Relaxed structures: TiSn3Se8

A uniaxial stress strained TiSn3Se8 along [1-100]. Positive strain is tensile. The atoms and the rest of the lattice relaxed, so that the only stress is the imposed one.

TiSn3Se8 (P-3m1), -2% uniaxial strain along [1-100], relaxed in PBE+D3(BJ) (VASP):
{"group": "C2/m", "cell": {"a": 6.393, "b": 3.784, "c": 24.065, "beta": 90.42}, "sites": [["Se", "4i", 0.1664, 0.5, 0.3232], ["Se", "4i", 0.1667, 0.5, 0.0677], ["Se", "4i", 0.1668, 0.5, 0.5602], ["Se", "4i", 0.167, 0.5, 0.8121], ["Sn", "2a", 0, 0, 0], ["Sn", "4i", 0.0003, 0, 0.7444], ["Ti", "2c", 0, 0, 0.5]]}

TiSn3Se8 (P-3m1), -1% uniaxial strain along [1-100], relaxed in PBE+D3(BJ) (VASP):
{"group": "C2/m", "cell": {"a": 6.458, "b": 3.775, "c": 23.956, "beta": 90.2}, "sites": [["Se", "4i", 0.1665, 0.5, 0.3236], ["Se", "4i", 0.1667, 0.5, 0.0678], ["Se", "4i", 0.1667, 0.5, 0.5602], ["Se", "4i", 0.1668, 0.5, 0.812], ["Sn", "2a", 0, 0, 0], ["Sn", "4i", 0.0001, 0, 0.7442], ["Ti", "2c", 0, 0, 0.5]]}

TiSn3Se8 (P-3m1), +1% uniaxial strain along [1-100], relaxed in PBE+D3(BJ) (VASP):
{"group": "C2/m", "cell": {"a": 6.589, "b": 3.759, "c": 23.751, "beta": 90.16}, "sites": [["Se", "4i", 0.1666, 0.5, 0.188], ["Se", "4i", 0.1667, 0.5, 0.4399], ["Se", "4i", 0.1667, 0.5, 0.932], ["Se", "4i", 0.1668, 0.5, 0.6761], ["Sn", "2a", 0, 0, 0], ["Sn", "4i", 0.0001, 0, 0.744], ["Ti", "2c", 0, 0, 0.5]]}

TiSn3Se8 (P-3m1), +2% uniaxial strain along [1-100], relaxed in PBE+D3(BJ) (VASP):
{"group": "C2/m", "cell": {"a": 6.654, "b": 3.752, "c": 23.642, "beta": 90.27}, "sites": [["Se", "4i", 0.1667, 0.5, 0.1878], ["Se", "4i", 0.1668, 0.5, 0.4399], ["Se", "4i", 0.1668, 0.5, 0.9319], ["Se", "4i", 0.1669, 0.5, 0.676], ["Sn", "2a", 0, 0, 0], ["Sn", "4i", 0.0001, 0, 0.7441], ["Ti", "2c", 0, 0, 0.5]]}

TiSn3Se8 (P-3m1), +2% uniaxial strain along [1-100], other dimensions held, relaxed in PBE+D3(BJ) (VASP):
{"group": "C2/m", "cell": {"a": 6.654, "b": 3.766, "c": 23.868, "beta": 90.0}, "sites": [["Se", "4i", 0.1673, 0.5, 0.8117], ["Se", "4i", 0.1674, 0.5, 0.0674], ["Se", "4i", 0.1675, 0.5, 0.5595], ["Se", "4i", 0.1675, 0.5, 0.3231], ["Sn", "2a", 0, 0, 0], ["Sn", "4i", 0.0001, 0, 0.2557], ["Ti", "2c", 0, 0, 0.5]]}
